Crystal record: PtO2F2 (P-1)

This crystal was derived from PdO2F2 (P-1) by replacing Pd by Pt.

The geometry is from r2SCAN+rVV10 (our DFT code, 500 eV cutoff) under symmetry constraints. Single-point runs followed with G0W0@r2SCAN (VASP). Values from rVV10 (our DFT code) follow a separate relaxation.

Computing times, on virtual CPUs of a shared AMD EPYC server
Method | k-points | One run
r2SCAN+rVV10 (our DFT code) | 5×5×4 | 48 s on 1 CPU
r2SCAN+rVV10 (VASP) | 5×5×4 | not given
rVV10 (our DFT code) | 5×5×4 | 28 s on 1 CPU
r2SCAN+rVV10 (our DFT code, second run) | 5×5×4 | 30 s on 1 CPU
TASK (VASP) | 5×5×4 | not given
DD-r2SCANH (our DFT code) | 3×3×3 | 48 s on 1 CPU
HSE06 (VASP) | 3×3×3 | not given
G0W0@r2SCAN (VASP) | 3×3×3 | not given
evGW@r2SCAN (VASP) | 3×3×2 | not given
One run is the wall time to compute the 10-atom cell from scratch, at fixed geometry with those k-points, plus any analysis of its bands, orbitals and charges, which differs between methods. One run of DD-r2SCANH (our DFT code) leaves out the run for its permittivity.

The G0W0@r2SCAN k-mesh misses a band edge, which was reached by a step of 0.16 eV along the r2SCAN+rVV10 bands. Spin-orbit coupling is left out of the properties listed below, though the crystal holds Pt.

{"space_group": "P-1 (No. 2)", "abc_angstrom": [4.68, 5.503, 5.632], "angles": [68.66, 87.18, 68.22], "sites": [["O", "2i", 0.1773, 0.6827, 0.5725], ["O", "2i", 0.686, 0.1506, 0.573], ["F", "2i", 0.2228, 0.0395, 0.8669], ["F", "2i", 0.2573, 0.431, 0.1356], ["Pt", "2i", 0.021, 0.1852, 0.1593]]}

At 0 K, r2SCAN+rVV10 finds no imaginary vibration at the zone centre.

Band gap (eV): r2SCAN+rVV10 gives 1.43, G0W0@r2SCAN gives 2.85, rVV10 gives 1.01
Formation energy (eV/atom): r2SCAN+rVV10 gives −0.814, rVV10 gives −0.818
Volume per atom (Å³): r2SCAN+rVV10 gives 12.48, rVV10 gives 13.23
Bulk modulus (GPa): rVV10 gives 36

In r2SCAN+rVV10 the gap is indirect; the valence edge is mainly O p and Pt d; the conduction edge is mainly Pt d and O p. evGW@r2SCAN tends to overestimate gaps. The self-consistent evGW@r2SCAN in the program VASP gives a band gap of 3.63 eV.